Relaxed structures: Th3P4

In Th3P4, every Th atom was replaced by Zr, Ce or Hf. Each began in the structure of Th3P4, and the atoms and the lattice relaxed within its symmetry.

Zr3P4 (R-3m), unstable to distortion according to a learned potential, relaxed in PBEsol (our DFT code):
{"group": "R-3m", "cell": {"a": 4.577, "c": 22.087}, "sites": [["P", "6c", 0, 0, 0.1151], ["P", "6c", 0, 0, 0.3513], ["Zr", "3a", 0, 0, 0], ["Zr", "6c", 0, 0, 0.2309]]}

Hf3P4 (R-3m), unstable to distortion according to a learned potential, relaxed in r2SCAN (VASP):
{"group": "R-3m", "cell": {"a": 3.775, "c": 30.337}, "sites": [["Hf", "3a", 0, 0, 0], ["Hf", "6c", 0, 0, 0.2335], ["P", "6c", 0, 0, 0.1454], ["P", "6c", 0, 0, 0.3819]]}

Hf3P4 (R-3m), unstable to distortion according to a learned potential, relaxed in HISS (our DFT code):
{"group": "R-3m", "cell": {"a": 3.777, "c": 30.429}, "sites": [["Hf", "3a", 0, 0, 0], ["Hf", "6c", 0, 0, 0.2325], ["P", "6c", 0, 0, 0.1448], ["P", "6c", 0, 0, 0.3817]]}

Hf3P4 (R-3m), held on the lattice of Th3P4, relaxed in PBEsol (our DFT code):
{"group": "R-3m", "cell": {"a": 4.657, "c": 26.984}, "sites": [["Hf", "3a", 0, 0, 0], ["Hf", "6c", 0, 0, 0.2203], ["P", "6c", 0, 0, 0.1228], ["P", "6c", 0, 0, 0.3747]]}
